Relaxed structures: Na2ZnO2

In Na2ZnO2, every Na atom was replaced by K or Rb. Each began in the structure of Na2ZnO2, and the atoms and the lattice relaxed within its symmetry.

Na2ZnO2 (I4/mmm), relaxed in HSE06 (VASP):
{"group": "I4/mmm", "cell": {"a": 3.406, "c": 12.581}, "sites": [["Na", "4e", 0, 0, 0.3251], ["O", "4e", 0, 0, 0.1395], ["Zn", "2a", 0, 0, 0]]}

Na2ZnO2 (I4/mmm), relaxed in LDA (SIESTA):
{"group": "I4/mmm", "cell": {"a": 3.277, "c": 12.354}, "sites": [["Na", "4e", 0, 0, 0.3275], ["O", "4e", 0, 0, 0.1413], ["Zn", "2a", 0, 0, 0]]}

K2ZnO2 (I4/mmm), relaxed in HSE06 (VASP):
{"group": "I4/mmm", "cell": {"a": 3.936, "c": 13.337}, "sites": [["K", "4e", 0, 0, 0.3324], ["O", "4e", 0, 0, 0.1315], ["Zn", "2a", 0, 0, 0]]}

K2ZnO2 (I4/mmm), relaxed in PBEsol (Quantum ESPRESSO):
{"group": "I4/mmm", "cell": {"a": 3.86, "c": 13.127}, "sites": [["K", "4e", 0, 0, 0.334], ["O", "4e", 0, 0, 0.133], ["Zn", "2a", 0, 0, 0]]}

K2ZnO2 (I4/mmm), relaxed in LDA (SIESTA):
{"group": "I4/mmm", "cell": {"a": 3.721, "c": 13.002}, "sites": [["K", "4e", 0, 0, 0.3325], ["O", "4e", 0, 0, 0.1339], ["Zn", "2a", 0, 0, 0]]}

Rb2ZnO2 (I4/mmm), relaxed in HSE06 (VASP):
{"group": "I4/mmm", "cell": {"a": 4.17, "c": 13.621}, "sites": [["O", "4e", 0, 0, 0.1287], ["Rb", "4e", 0, 0, 0.3352], ["Zn", "2a", 0, 0, 0]]}

Rb2ZnO2 (I4/mmm), relaxed in PBEsol (Quantum ESPRESSO):
{"group": "I4/mmm", "cell": {"a": 4.096, "c": 13.412}, "sites": [["O", "4e", 0, 0, 0.1301], ["Rb", "4e", 0, 0, 0.3366], ["Zn", "2a", 0, 0, 0]]}

Rb2ZnO2 (I4/mmm), relaxed in LDA (SIESTA):
{"group": "I4/mmm", "cell": {"a": 3.938, "c": 13.25}, "sites": [["O", "4e", 0, 0, 0.1312], ["Rb", "4e", 0, 0, 0.3358], ["Zn", "2a", 0, 0, 0]]}
